Relaxed structures: Ba3Sc2Cr2As2O5

Biaxial strain was applied to Ba3Sc2Cr2As2O5 in the (100) plane. Positive strain is tensile. The atoms and the rest of the lattice relaxed, so that the only stress is the imposed one.

Ba3Sc2Cr2As2O5 (I4/mmm), -1% biaxial strain in the (100) plane, spin-polarized, relaxed in r2SCAN (VASP):
{"group": "Immm", "cell": {"a": 4.129, "b": 4.212, "c": 28.671}, "sites": [["As", "4j", 0, 0.5, 0.199], ["Ba", "2b", 0, 0.5, 0.5], ["Ba", "4j", 0, 0.5, 0.3626], ["Cr", "4i", 0, 0, 0.2496], ["O", "2d", 0, 0.5, 0], ["O", "4i", 0, 0, 0.0774], ["O", "4i", 0, 0, 0.4205], ["Sc", "4j", 0, 0.5, 0.0691]]}

Ba3Sc2Cr2As2O5 (I4/mmm), -1% biaxial strain in the (100) plane, spin-polarized, relaxed in PBEsol (VASP):
{"group": "Immm", "cell": {"a": 4.071, "b": 4.15, "c": 28.196}, "sites": [["As", "4i", 0, 0, 0.201], ["Ba", "2c", 0, 0, 0.5], ["Ba", "4i", 0, 0, 0.361], ["Cr", "4j", 0, 0.5, 0.2495], ["O", "2a", 0, 0, 0], ["O", "4j", 0, 0.5, 0.0785], ["O", "4j", 0, 0.5, 0.419], ["Sc", "4i", 0, 0, 0.07]]}

Ba3Sc2Cr2As2O5 (I4/mmm), -2% biaxial strain in the (100) plane, spin-polarized, relaxed in r2SCAN (VASP):
{"group": "Immm", "cell": {"a": 4.087, "b": 4.252, "c": 28.382}, "sites": [["As", "4j", 0, 0.5, 0.1991], ["Ba", "2b", 0, 0.5, 0.5], ["Ba", "4j", 0, 0.5, 0.362], ["Cr", "4i", 0, 0, 0.2491], ["O", "2d", 0, 0.5, 0], ["O", "4i", 0, 0, 0.0768], ["O", "4i", 0, 0, 0.419], ["Sc", "4j", 0, 0.5, 0.0696]]}

Ba3Sc2Cr2As2O5 (I4/mmm), -2% biaxial strain in the (100) plane, spin-polarized, relaxed in PBEsol (VASP):
{"group": "Immm", "cell": {"a": 4.03, "b": 4.186, "c": 27.912}, "sites": [["As", "4i", 0, 0, 0.2992], ["Ba", "2a", 0, 0, 0], ["Ba", "4i", 0, 0, 0.1394], ["Cr", "4j", 0, 0.5, 0.2509], ["O", "2c", 0, 0, 0.5], ["O", "4j", 0, 0.5, 0.0825], ["O", "4j", 0, 0.5, 0.4223], ["Sc", "4i", 0, 0, 0.4295]]}

Ba3Sc2Cr2As2O5 (I4/mmm), -3% biaxial strain in the (100) plane, spin-polarized, relaxed in r2SCAN (VASP):
{"group": "Immm", "cell": {"a": 4.046, "b": 4.289, "c": 28.092}, "sites": [["As", "4i", 0, 0, 0.3009], ["Ba", "2a", 0, 0, 0], ["Ba", "4i", 0, 0, 0.1385], ["Cr", "4j", 0, 0.5, 0.2514], ["O", "2c", 0, 0, 0.5], ["O", "4j", 0, 0.5, 0.0824], ["O", "4j", 0, 0.5, 0.4237], ["Sc", "4i", 0, 0, 0.4298]]}

Ba3Sc2Cr2As2O5 (I4/mmm), -3% biaxial strain in the (100) plane, spin-polarized, relaxed in PBEsol (VASP):
{"group": "Immm", "cell": {"a": 3.989, "b": 4.223, "c": 27.627}, "sites": [["As", "4j", 0, 0.5, 0.2995], ["Ba", "2d", 0, 0.5, 0], ["Ba", "4j", 0, 0.5, 0.1398], ["Cr", "4i", 0, 0, 0.2514], ["O", "2b", 0, 0.5, 0.5], ["O", "4i", 0, 0, 0.084], ["O", "4i", 0, 0, 0.4229], ["Sc", "4j", 0, 0.5, 0.429]]}

Ba3Sc2Cr2As2O5 (I4/mmm), -3% biaxial strain in the (100) plane, other dimensions held, spin-polarized, relaxed in r2SCAN (VASP):
{"group": "Immm", "cell": {"a": 4.046, "b": 4.171, "c": 28.092}, "sites": [["As", "4i", 0, 0, 0.1984], ["Ba", "2c", 0, 0, 0.5], ["Ba", "4i", 0, 0, 0.3613], ["Cr", "4j", 0, 0.5, 0.2492], ["O", "2a", 0, 0, 0], ["O", "4j", 0, 0.5, 0.0776], ["O", "4j", 0, 0.5, 0.4187], ["Sc", "4i", 0, 0, 0.0701]]}

Ba3Sc2Cr2As2O5 (I4/mmm), -3% biaxial strain in the (100) plane, other dimensions held, spin-polarized, relaxed in PBEsol (VASP):
{"group": "Immm", "cell": {"a": 3.989, "b": 4.112, "c": 27.627}, "sites": [["As", "4i", 0, 0, 0.3001], ["Ba", "2a", 0, 0, 0], ["Ba", "4i", 0, 0, 0.1401], ["Cr", "4j", 0, 0.5, 0.2508], ["O", "2c", 0, 0, 0.5], ["O", "4j", 0, 0.5, 0.0828], ["O", "4j", 0, 0.5, 0.4216], ["Sc", "4i", 0, 0, 0.429]]}
